Relaxed structures: CuZn

In CuZn, every Cu atom was replaced by Mn or Au. Each began in the structure of CuZn, and the atoms and the lattice relaxed within its symmetry.

CuZn (Pm-3m), relaxed in RPBE (VASP):
{"group": "Pm-3m", "cell": {"a": 3.006}, "sites": [["Cu", "1a", 0, 0, 0], ["Zn", "1b", 0.5, 0.5, 0.5]]}

MnZn (Pm-3m), spin-polarized, not the ground state, relaxed in RPBE (VASP):
{"group": "Pm-3m", "cell": {"a": 3.048}, "sites": [["Mn", "1a", 0, 0, 0], ["Zn", "1b", 0.5, 0.5, 0.5]]}

MnZn (Pm-3m), spin-polarized, not the ground state, relaxed in PBEsol (CP2K):
{"group": "Pm-3m", "cell": {"a": 2.967}, "sites": [["Mn", "1a", 0, 0, 0], ["Zn", "1b", 0.5, 0.5, 0.5]]}

AuZn (Pm-3m), relaxed in RPBE (VASP):
{"group": "Pm-3m", "cell": {"a": 3.222}, "sites": [["Au", "1a", 0, 0, 0], ["Zn", "1b", 0.5, 0.5, 0.5]]}

AuZn (Pm-3m), held on the lattice of CuZn, relaxed in PBE (Quantum ESPRESSO):
{"group": "Pm-3m", "cell": {"a": 2.959}, "sites": [["Au", "1a", 0, 0, 0], ["Zn", "1b", 0.5, 0.5, 0.5]]}

AuZn (Pm-3m), held on the lattice of CuZn, relaxed in RPBE (VASP):
{"group": "Pm-3m", "cell": {"a": 3.006}, "sites": [["Au", "1a", 0, 0, 0], ["Zn", "1b", 0.5, 0.5, 0.5]]}
